Cu8In (I4/mmm)

The starting structure is a calculated one from the Alexandria database (agm002335358).

How was it computed?
We optimised the atoms and lattice with plane-wave r2SCAN, keeping the symmetry. For comparison we relaxed it with the hybrid HSE06, the machine-learned potential PET-MAD-S 1.6 and the hybrid HISS.

Computing times, on virtual CPUs of a shared AMD EPYC server
Method | k-points | One run
r2SCAN | 9×9×9 | 73 s on 1 CPU
r2SCAN+rVV10+SOC | 9×9×9 | 1.7 min on 2 CPUs
HSE06 | 9×9×9 | 56 s on 16 CPUs
HISS | 9×9×9 | 97 s on 16 CPUs
PET-MAD-S 1.6 | n/a | under 1 s on 1 CPU
One run is the wall time to compute the 9-atom cell from scratch, at fixed geometry with those k-points, plus any analysis of its bands, orbitals and charges, which differs between methods.

HSE06 tends to make a metal's bands too wide and its moments too large, so a GGA is often nearer to measurement. HISS tends to make a metal's bands too wide and its moments too large, so a GGA is often nearer to measurement. HISS is a doubly range-separated hybrid on PBE, with exact exchange only at middle range. The density of states is a broadened average over interpolated bands, and can be 20% or more from the value at the Fermi level itself.

Where are the atoms?
The crystal is tetragonal (I4/mmm). Its primitive cell in extended XYZ format, in Å:
9
Lattice="-3.8999 3.8999 1.8508 3.8999 -3.8999 1.8508 3.8999 3.8999 -1.8508" pbc="T T T"
Cu 2.536 2.536 0
Cu 1.364 1.364 1.851
Cu 1.364 -1.364 1.851
Cu -1.364 1.364 1.851
Cu 2.66 0 0
Cu 5.14 0 0
Cu 0 2.66 0
Cu 0 5.14 0
In 0 0 0

What does the calculation predict?
Formation energy (eV/atom): r2SCAN gives 0.019, HSE06 gives −0.009, PET-MAD-S 1.6 gives 0.025
Volume per atom (Å³): r2SCAN gives 12.51, HSE06 gives 13.04, PET-MAD-S 1.6 gives 12.55, HISS gives 12.97
Bulk modulus (GPa): r2SCAN gives 144, PET-MAD-S 1.6 gives 122
Density of states within 0.4 eV of E_F (states/eV per atom): r2SCAN gives 0.30, HSE06 gives 0.24, HISS gives 0.23
Shear modulus (GPa): r2SCAN gives 45, PET-MAD-S 1.6 gives 49
Debye temperature from elasticity (K): r2SCAN gives 320, PET-MAD-S 1.6 gives 331

It has no band gap in r2SCAN. It has none in HSE06 or HISS either.

What is known of its stability?
At 0 K, PBEsol in a DFT program finds no imaginary vibration at the zone centre.